Relaxed structures: NbSiAs

In NbSiAs, every Nb atom was replaced by Ta or W. Each began in the structure of NbSiAs, and the atoms and the lattice relaxed within its symmetry.

WSiAs (P4/nmm), held on the lattice of NbSiAs, relaxed in PBEsol (VASP):
{"group": "P4/nmm", "origin": 2, "cell": {"a": 3.475, "c": 7.875}, "sites": [["As", "2c", 0.25, 0.25, 0.3839], ["Si", "2a", 0.25, 0.75, 0], ["W", "2c", 0.25, 0.25, 0.7586]]}
